Relaxed structures: Zr3Co2Sn3

In Zr3Co2Sn3, a fraction x of the Co atoms was replaced by Ru. Every composition used one cell of 16 atoms with 4 of these sites, and the atoms and the lattice relaxed.

Zr6Co3RuSn6 (P-6), relaxed in PBEsol (VASP):
{"group": "P-6", "cell": {"a": 7.232, "c": 6.645}, "sites": [["Co", "1c", "1/3", "2/3", 0], ["Co", "1d", "1/3", "2/3", 0.5], ["Co", "1f", "2/3", "1/3", 0.5], ["Ru", "1e", "2/3", "1/3", 0], ["Sn", "3j", 0.0041, 0.2526, 0], ["Sn", "3k", 0.2538, 0.0023, 0.5], ["Zr", "6l", 0.0041, 0.5964, 0.2509]]}

Zr3CoRuSn3 (P-62c), relaxed in PBEsol (VASP):
{"group": "P-62c", "cell": {"a": 7.302, "c": 6.62}, "sites": [["Co", "2c", "1/3", "2/3", 0.25], ["Ru", "2d", "1/3", "2/3", 0.75], ["Sn", "6h", 0.0058, 0.2539, 0.25], ["Zr", "6g", 0, 0.5949, 0]]}

Zr6CoRu3Sn6 (P-6), relaxed in PBEsol (VASP):
{"group": "P-6", "cell": {"a": 7.371, "c": 6.583}, "sites": [["Co", "1b", 0, 0, 0.5], ["Ru", "1a", 0, 0, 0], ["Ru", "1c", "1/3", "2/3", 0], ["Ru", "1d", "1/3", "2/3", 0.5], ["Sn", "3j", 0.4185, 0.083, 0], ["Sn", "3k", 0.4134, 0.0833, 0.5], ["Zr", "6l", 0.0695, 0.7405, 0.2506]]}

Zr3Ru2Sn3 (P-62m), relaxed in r2SCAN (VASP):
{"group": "P-62m", "cell": {"a": 7.489, "c": 3.314}, "sites": [["Ru", "2d", "1/3", "2/3", 0.5], ["Sn", "3g", 0, 0.2512, 0.5], ["Zr", "3f", 0, 0.5956, 0]]}

Zr3Ru2Sn3 (P-62m), relaxed in PBEsol (VASP):
{"group": "P-62m", "cell": {"a": 7.427, "c": 3.285}, "sites": [["Ru", "2d", "1/3", "2/3", 0.5], ["Sn", "3g", 0, 0.2505, 0.5], ["Zr", "3f", 0, 0.5957, 0]]}
